Al2TaRu3 (P4/mmm)

This crystal was derived from Ti2TaRu3 (P4/mmm; itself made from TiRu by substitution) by replacing Ti by Al.

How was it computed?
PBE: plane-wave DFT (VASP), gave the structure

Computing times, on virtual CPUs of a shared server
Method | k-points | One run
PBE (VASP) | 12×12×4 | 2.1 min on 1 CPU
One run is the wall time to compute the 6-atom cell from scratch, at fixed geometry with those k-points, plus any analysis of its bands, orbitals and charges, which differs between methods.

The plasma energy is the unscreened one, from the bands' slopes on the Fermi surface, which was sampled on a fine grid of its own, and not on the k-mesh. It is not the plasmon's energy, which is shifted by transitions between bands. Among metals that have been measured, Drude fits to optical data mostly come within 10% of such values for simple and noble metals. They are up to about 40% lower for transition metals and their compounds, and lower still for strongly correlated ones. The mean over directions is a root mean square. Spin-orbit coupling can matter with Ta: in tests on metals with 5d elements, it lowered the plasma energy by 5% typically and 17% at most. The product ρλ of resistivity and mean free path follows from the Fermi surface alone, which was sampled on a fine grid of its own, and not on the k-mesh. It assumes one mean free path λ for all electrons, and gives neither ρ nor λ by itself. The smaller it is, the less resistivity a thin film's or wire's surfaces add. As a guide to real films it is rough: among metals that have been measured, fits to resistivity against thickness match it for some, and are larger for most, at times tenfold. The mean over directions is a harmonic one. Spin-orbit coupling can matter with Ta: in tests on W and Pt, it raised ρλ by 10 to 25%.

What does the calculation predict?
Method | Formation energy (eV/atom) | Volume per atom (Å³) | Drude plasma energy (mean over directions), in eV | Resistivity times mean free path, ρλ (mean over directions), in 10⁻¹⁶ Ω m²
PBE | −0.660 | 14.44 | 4.73 | 14.3

It has no band gap in PBE, and the states at the Fermi level are mainly Ru d.

Where are the atoms?
The crystal is tetragonal (P4/mmm). Its primitive cell in fractional coordinates:
a, b, c = 3.09, 3.09, 9.075 Å; α, β, γ = 90°, 90°, 90°
Al 0 0 0.3432
Al 0 0 0.6568
Ru 0.5 0.5 0.1712
Ru 0.5 0.5 0.5
Ru 0.5 0.5 0.8288
Ta 0 0 0